Crystal record: Li4Mg3ZnAs4 (P-43m)

Li4Mg3ZnAs4 was modelled from LiZnAs (F-43m) by replacing 75% of the Zn by Mg in an ordered pattern.

How was it computed?
VASP relaxed the cell in PBEsol, with PBE PAW potentials (Li_sv, Mg, Zn, As), a 520 eV cutoff, Gaussian smearing of 0.02 eV. That geometry also served for the hybrid HSE06@PBE (GPAW).

Computing times, on virtual CPUs of a shared Intel Xeon server
Method | k-points | One run
PBEsol (VASP) | 5×5×5 | not given
HSE06@PBE (GPAW) | 3×3×3 | 1.9 min on 2 CPUs
One run is the wall time to compute the 12-atom cell from scratch, at fixed geometry with those k-points, plus any analysis of its bands, orbitals and charges, which differs between methods.

The thermal expansion is from quasi-harmonic theory to first order, for the perfect crystal. Against 85 measured crystals, PBEsol's mean coefficient was typically 8% off in insulators and 12% in metals, mostly too low, and one time in ten a quarter off or more. The phonons were computed in supercells, with k-meshes of their own. The learned potential's expansion is only a rough guide: typically 10% off PBEsol's, and at times a third or more.

Where are the atoms?
The crystal is cubic (P-43m). Its primitive cell in extended XYZ format, in Å:
12
Lattice="0 0 6.0896 6.0896 0 0 0 6.0896 0" pbc="T T T"
Li 1.522 1.522 1.522
Li 4.567 4.567 1.522
Li 1.522 4.567 4.567
Li 4.567 1.522 4.567
Mg 4.567 4.567 4.567
Mg 4.567 1.522 1.522
Mg 1.522 4.567 1.522
Zn 1.522 1.522 4.567
As 0.032 0.032 6.058
As 3.013 3.013 6.058
As 0.032 3.013 3.077
As 3.013 0.032 3.077

What does the calculation predict?
Property | Method and value
Band gap (eV) | PBEsol gives 1.18, HSE06@PBE gives 1.89
Formation energy (eV/atom) | PBEsol gives −0.668
Volume per atom (Å³) | PBEsol gives 18.82
Mean linear thermal expansion coefficient at 300 K (10⁻⁶/K) | PBEsol gives 15.8

In PBEsol the gap is direct in this ordered cell; the valence edge is mainly As p.

What is known of its stability?
At 0 K, PBEsol finds no imaginary vibration at the zone centre. Its PBEsol energy of mixing from LiZnAs and LiMgAs in the F-43m structure is +12 meV/atom.